Tetragonal NbWO4 from first principles

The starting structure is that of NbO2 (I4_1/amd), with 1/2 of the Nb replaced by W in one ordered arrangement.

How was it computed?
We optimised the atoms and lattice with plane-wave PBE in GPAW, keeping the symmetry. For comparison we relaxed it with the machine-learned potential PET-OMAD-S.

Computing times, on virtual CPUs of a shared server
Method | k-points | One run
PBE (GPAW) | 10×10×10 | 3.3 min on 6 CPUs
PET-OMAD-S | n/a | under 1 s on 1 CPU
One run is the wall time to compute the 6-atom cell from scratch, at fixed geometry with those k-points, plus any analysis of its bands, orbitals and charges, which differs between methods.

The density of states is a broadened average over interpolated bands, and can be 20% or more from the value at the Fermi level itself.

Where are the atoms?
The crystal is tetragonal (I-4m2). Its primitive cell in extended XYZ format, in Å:
6
Lattice="-4.002 0 0 0 4.002 0 2.001 -2.001 -4.281" pbc="T T T"
O -2.001 0 -0.023
O 0 0 -2.153
O -2.001 0 -4.258
O -2.001 2.001 -2.128
Nb 0 0 0
W -2.001 0 -2.141

What is known of its stability?
At 0 K, PET-OMAD-S finds no imaginary vibration in a supercell of 48 atoms.

What does the calculation predict?
Method | Formation energy (eV/atom) | Volume per atom (Å³) | Bulk modulus (GPa) | Density of states at E_F (states/eV per atom)
PBE | −2.157 | 11.43 | n/a | 0.25
PET-OMAD-S | n/a | 11.25 | 210 | n/a

It has no band gap in PBE, and the states at the Fermi level are mainly W d and Nb d.